Crystal record: Cu4Pd2AuSn (Amm2)

Cu4Pd2AuSn was built from Cu6InSn (P-6m2) by replacing In by Au, then replacing 33.3% of the Cu by Pd in an ordered pattern.

The geometry is from r2SCAN (our DFT code, 500 eV cutoff) under symmetry constraints. Values from the hybrid HSE06 (our DFT code) and the machine-learned potential PET-MAD-S 1.6 follow a separate relaxation.

Computing times, on virtual CPUs of a shared AMD EPYC server
Method | k-points | One run
r2SCAN (our DFT code) | 8×8×8 | 2.2 min on 1 CPU
r2SCAN (GPAW) | 8×8×8 | not given
mBEEF (VASP) | 8×8×8 | not given
HSE06 (our DFT code) | 7×7×7 | 65 s on 8 CPUs
PET-MAD-S 1.6 | n/a | under 1 s on 1 CPU
One run is the wall time to compute the 8-atom cell from scratch, at fixed geometry with those k-points, plus any analysis of its bands, orbitals and charges, which differs between methods.

HSE06 tends to make a metal's bands too wide and its moments too large, so a GGA is often nearer to measurement. The density of states is a broadened average over interpolated bands, and can be 20% or more from the value at the Fermi level itself.

{"space_group": "Amm2 (No. 38)", "abc_angstrom": [4.434, 5.467, 9.42], "angles": [90, 90, 90], "sites": [["Pd", "2a", 0, 0, 0.4989], ["Cu", "4d", 0, 0.2641, 0.2462], ["Pd", "2b", 0.5, 0, 0.828], ["Cu", "4e", 0.5, 0.2533, 0.0866], ["Au", "2a", 0, 0, 0.0084], ["Sn", "2b", 0.5, 0, 0.3324]]}

Formation energy (eV/atom): r2SCAN gives −0.166, HSE06 gives −0.262, PET-MAD-S 1.6 gives −0.133
Volume per atom (Å³): r2SCAN gives 14.27, HSE06 gives 14.54, PET-MAD-S 1.6 gives 14.31
Bulk modulus (GPa): PET-MAD-S 1.6 gives 131
Density of states within 0.4 eV of E_F (states/eV per atom): r2SCAN gives 0.33, HSE06 gives 0.28

It has no band gap in r2SCAN. It has none in HSE06 either.

At 0 K, PET-MAD-S 1.6 finds no imaginary vibration in a supercell of 64 atoms. Its r2SCAN energy of mixing from Cu6AuSn and Pd6AuSn in the P-6m2 structure is −71 meV/atom.